Computed properties of GeBiGa3Te7 (P3m1)

This crystal was derived from GeBiSb3Te7 (P3m1; itself made from GeSb4Te7 by substitution) by replacing Sb by Ga.

Structure relaxed by rVV10 in our DFT code. Also run on that structure: r2SCAN+rVV10 (VASP). Relaxed separately: LDA (VASP).

Computing times, on virtual CPUs of a shared Intel Xeon (Granite Rapids) server
Method | k-points | One run
rVV10 (our DFT code) | 8×8×1 | 2.6 min on 1 CPU
LDA (VASP) | 8×8×1 | not given
r2SCAN+rVV10 (VASP) | 8×8×1 | not given
HSE06 (our DFT code) | 5×5×1 | 2.4 min on 6 CPUs
One run is the wall time to compute the 12-atom cell from scratch, at fixed geometry with those k-points, plus any analysis of its bands, orbitals and charges, which differs between methods.

A machine-learned potential finds that this structure, once disturbed, distorts and gains at least 9 meV per atom. The density of states is a broadened average over interpolated bands, and can be 20% or more from the value at the Fermi level itself. The geometry comes from the rVV10 functional, which tends to make lattice constants too large, by up to about 3%.

data_GeBiGa3Te7
_symmetry_space_group_name_H-M 'P3m1'
_symmetry_Int_Tables_number 156
_cell_length_a 4.223
_cell_length_b 4.223
_cell_length_c 23.356
_cell_angle_alpha 90
_cell_angle_beta 90
_cell_angle_gamma 120
loop_
_atom_site_label
_atom_site_fract_x
_atom_site_fract_y
_atom_site_fract_z
Ge1 0 0 0.502
Ga1 0.6667 0.3333 0.6616
Ga2 0.6667 0.3333 0.9058
Ga3 0.3333 0.6667 0.3435
Te1 0.6667 0.3333 0.1625
Te2 0.3333 0.6667 0.8463
Te3 0 0 0.2843
Te4 0.3333 0.6667 0.5756
Te5 0.6667 0.3333 0.4284
Te6 0 0 0.9885
Te7 0 0 0.7201
Bi1 0.3333 0.6667 0.0814

Property | Method and value
Formation energy (eV/atom) | rVV10 gives −0.141, LDA gives −0.147
Volume per atom (Å³) | rVV10 gives 30.07, LDA gives 26.81
Density of states within 0.4 eV of E_F (states/eV per atom) | rVV10 gives 0.47, r2SCAN+rVV10 gives 0.36, LDA gives 0.41
Highest phonon at Γ (cm⁻¹) | rVV10 gives 161

It has no band gap in rVV10, and the states at the Fermi level are mainly Te p.

At 0 K, rVV10 finds it unstable, with imaginary vibration at the zone centre (down to 64i cm⁻¹).